Computed properties of Ge2Pb3C3Sn2 (R3m)

This crystal was derived from Ge2Si3C3Sn2 (R3m; itself made from SiC by substitution) by replacing Si by Pb.

Method
The geometry is from LDA (420 eV cutoff) under symmetry constraints. Values from the machine-learned potential SevenNet-0 follow a separate relaxation.

Computing times, on virtual CPUs of a shared Intel Xeon (Granite Rapids) server
Method | k-points | One run
LDA | 11×11×11 | 2.5 min on 4 CPUs
r2SCAN | 11×11×11 | 4.8 min on 2 CPUs
SevenNet-0 | n/a | under 1 s on 1 CPU
One run is the wall time to compute the 10-atom cell from scratch, at fixed geometry with those k-points, plus any analysis of its bands, orbitals and charges, which differs between methods.

An atom moved by 1.2 Å as the cell relaxed, so its bonds may not be those that it was built with. A machine-learned potential finds that this structure, once disturbed, distorts and gains at least 86 meV per atom. The density of states is a broadened average over interpolated bands, and can be 20% or more from the value at the Fermi level itself. The formation energy's elemental references include diamond-cubic C.

Structure
{"space_group": "R3m (No. 160, hexagonal axes)", "abc_angstrom": [3.605, 3.605, 56.261], "angles": [90, 90, 120], "sites": [["C", "3a", 0, 0, 0.3873], ["C", "3a", 0, 0, 0.6152], ["C", "3a", 0, 0, 0.0037], ["Pb", "3a", 0, 0, 0.0684], ["Pb", "3a", 0, 0, 0.5743], ["Pb", "3a", 0, 0, 0.9625], ["Ge", "3a", 0, 0, 0.1168], ["Ge", "3a", 0, 0, 0.8608], ["Sn", "3a", 0, 0, 0.3486], ["Sn", "3a", 0, 0, 0.8124]]}

Stability
At 0 K, SevenNet-0 finds a vibration that is very soft or unstable. In LDA it is unstable against its elements.

Properties
Property | LDA | SevenNet-0
Formation energy (eV/atom) | 0.963 | 0.916
Volume per atom (Å³) | 21.10 | 22.30
Density of states at E_F (states/eV per atom) | 0.21 | n/a

It has no band gap in LDA.